Relaxed structures: Nb4CN2

One point defect at a time was put into Nb4CN2: N vacancy (site 1 of 2); Nb vacancy (5-fold site); N interstitial. The perfect cell has 35 atoms. Its lattice was held, and the atoms relaxed.

A neutral N vacancy (site 1 of 2) in Nb4CN2 (I-4m2), 35-atom cell, relaxed in PBEsol:
{"group": "I-4", "cell": {"a": 9.791, "c": 8.694}, "sites": [["C", "2b", 0, 0, 0.5], ["C", "8g", 0.0989, 0.701, 0.0005], ["N", "2c", 0, 0.5, 0.25], ["N", "8g", 0.0995, 0.6997, 0.5021], ["N", "8g", 0.1, 0.2008, 0.75], ["Nb", "4e", 0, 0, 0.2557], ["Nb", "4f", 0, 0.5, 0.0054], ["Nb", "8g", 0.0982, 0.7019, 0.25], ["Nb", "8g", 0.1003, 0.7038, 0.7517], ["Nb", "8g", 0.1016, 0.2034, 0.9949], ["Nb", "8g", 0.1027, 0.203, 0.5049]]}

A neutral Nb vacancy (5-fold site) in Nb4CN2 (I-4m2), 35-atom cell, relaxed in PBEsol:
34
Lattice="-2.1894 -6.5681 4.3471 2.1894 6.5681 4.3471 -6.5681 2.1894 4.3471" pbc="T T T"
N 0 0 0.027
N -2.2 0.036 2.172
Nb 0 0 2.185
C 0.014 2.202 2.171
Nb -2.184 -4.427 4.322
N -2.186 -2.191 4.342
Nb -4.423 2.182 4.312
N -2.193 2.185 4.343
Nb -2.23 0.003 4.386
Nb 0.002 2.206 4.368
Nb -6.626 -2.216 6.464
N -4.379 -2.189 6.516
Nb -2.131 -2.162 6.464
C -6.582 -0.013 6.518
C -2.168 -0.002 6.514
N -4.369 2.154 6.519
Nb -2.139 2.155 6.461
N -0.004 2.229 6.522
C -2.189 4.379 6.515
Nb -2.239 6.603 6.461
Nb -4.335 -4.376 6.578
Nb -4.423 -0.003 6.578
Nb -4.381 4.321 6.577
Nb 0.002 4.436 6.577
Nb -4.379 -2.189 8.684
Nb -6.57 -0.016 8.715
N -4.375 0.004 8.69
Nb -2.145 0.007 8.66
Nb -4.338 2.186 8.733
N -4.382 4.38 8.689
Nb -2.189 4.379 8.676
Nb -4.384 6.616 8.669
N -6.564 -0.04 10.869
C -4.4 2.191 10.861

A neutral N interstitial in Nb4CN2 (I-4m2), 35-atom cell, relaxed in PBEsol:
{"group": "I-4", "cell": {"a": 9.791, "c": 8.694}, "sites": [["C", "2c", 0, 0.5, 0.25], ["C", "8g", 0.0997, 0.2, 0.7515], ["N", "2a", 0, 0, 0], ["N", "2b", 0, 0, 0.5], ["N", "2d", 0, 0.5, 0.75], ["N", "8g", 0.0989, 0.1995, 0.2501], ["N", "8g", 0.0993, 0.7, 0.4999], ["Nb", "4e", 0, 0, 0.2479], ["Nb", "4f", 0, 0.5, 0.0008], ["Nb", "8g", 0.1, 0.201, 0.999], ["Nb", "8g", 0.1008, 0.699, 0.7479], ["Nb", "8g", 0.1011, 0.2028, 0.5031], ["Nb", "8g", 0.1019, 0.6985, 0.2514]]}
